Relaxed structures: HfTi3Se8

Biaxial strain was applied to HfTi3Se8 in the (001) plane. Positive strain is tensile. Indices refer to the conventional cell of the ordered crystal (C2/m). The atoms and the rest of the lattice relaxed, so that the only stress is the imposed one.

HfTi3Se8 (C2/m), -0.75% biaxial strain in the (001) plane, relaxed in r2SCAN (VASP):
{"group": "C2/m", "cell": {"a": 11.503, "b": 7.212, "c": 6.506, "beta": 90.11}, "sites": [["Hf", "2d", 0, 0.5, 0.5], ["Se", "4i", 0.1238, 0.5, 0.8507], ["Se", "4i", 0.1255, 0, 0.8427], ["Se", "8j", 0.1285, 0.2414, 0.3405], ["Ti", "2c", 0, 0, 0.5], ["Ti", "4e", 0.25, 0.25, 0]]}

HfTi3Se8 (C2/m), -0.75% biaxial strain in the (001) plane, relaxed in PBEsol (VASP):
{"group": "C2/m", "cell": {"a": 11.221, "b": 7.028, "c": 6.491, "beta": 90.1}, "sites": [["Hf", "2d", 0, 0.5, 0.5], ["Se", "4i", 0.1159, 0.5, 0.8569], ["Se", "4i", 0.1172, 0, 0.8474], ["Se", "8j", 0.1365, 0.2409, 0.3446], ["Ti", "2c", 0, 0, 0.5], ["Ti", "4e", 0.25, 0.25, 0]]}

HfTi3Se8 (C2/m), +0.75% biaxial strain in the (001) plane, relaxed in r2SCAN (VASP):
{"group": "C2/m", "cell": {"a": 11.676, "b": 7.321, "c": 6.439, "beta": 90.1}, "sites": [["Hf", "2d", 0, 0.5, 0.5], ["Se", "4i", 0.1272, 0.5, 0.8489], ["Se", "4i", 0.1289, 0, 0.8409], ["Se", "8j", 0.1252, 0.2413, 0.3392], ["Ti", "2c", 0, 0, 0.5], ["Ti", "4e", 0.25, 0.25, 0]]}

HfTi3Se8 (C2/m), +0.75% biaxial strain in the (001) plane, relaxed in PBEsol (VASP):
{"group": "C2/m", "cell": {"a": 11.39, "b": 7.134, "c": 6.429, "beta": 90.09}, "sites": [["Hf", "2d", 0, 0.5, 0.5], ["Se", "4i", 0.1194, 0.5, 0.8556], ["Se", "4i", 0.1204, 0, 0.8464], ["Se", "8j", 0.1335, 0.2408, 0.3443], ["Ti", "2c", 0, 0, 0.5], ["Ti", "4e", 0.25, 0.25, 0]]}

HfTi3Se8 (C2/m), +1.5% biaxial strain in the (001) plane, relaxed in r2SCAN (VASP):
{"group": "C2/m", "cell": {"a": 11.763, "b": 7.376, "c": 6.407, "beta": 90.1}, "sites": [["Hf", "2d", 0, 0.5, 0.5], ["Se", "4i", 0.1293, 0.5, 0.847], ["Se", "4i", 0.1311, 0, 0.839], ["Se", "8j", 0.1231, 0.2413, 0.3375], ["Ti", "2c", 0, 0, 0.5], ["Ti", "4e", 0.25, 0.25, 0]]}

HfTi3Se8 (C2/m), +1.5% biaxial strain in the (001) plane, relaxed in PBEsol (VASP):
{"group": "C2/m", "cell": {"a": 11.475, "b": 7.187, "c": 6.398, "beta": 90.08}, "sites": [["Hf", "2d", 0, 0.5, 0.5], ["Se", "4i", 0.1212, 0.5, 0.8547], ["Se", "4i", 0.1222, 0, 0.8456], ["Se", "8j", 0.1319, 0.2407, 0.3438], ["Ti", "2c", 0, 0, 0.5], ["Ti", "4e", 0.25, 0.25, 0]]}

HfTi3Se8 (C2/m), +1.5% biaxial strain in the (001) plane, other dimensions held, relaxed in r2SCAN (VASP):
{"group": "C2/m", "cell": {"a": 11.763, "b": 7.376, "c": 6.473, "beta": 90.11}, "sites": [["Hf", "2d", 0, 0.5, 0.5], ["Se", "4i", 0.1297, 0.5, 0.846], ["Se", "4i", 0.1318, 0, 0.8384], ["Se", "8j", 0.1225, 0.2413, 0.3367], ["Ti", "2c", 0, 0, 0.5], ["Ti", "4e", 0.25, 0.25, 0]]}

HfTi3Se8 (C2/m), +1.5% biaxial strain in the (001) plane, other dimensions held, relaxed in PBEsol (VASP):
{"group": "C2/m", "cell": {"a": 11.475, "b": 7.187, "c": 6.46, "beta": 90.1}, "sites": [["Hf", "2d", 0, 0.5, 0.5], ["Se", "4i", 0.1218, 0.5, 0.8531], ["Se", "4i", 0.1232, 0, 0.8442], ["Se", "8j", 0.131, 0.2407, 0.3422], ["Ti", "2c", 0, 0, 0.5], ["Ti", "4e", 0.25, 0.25, 0]]}
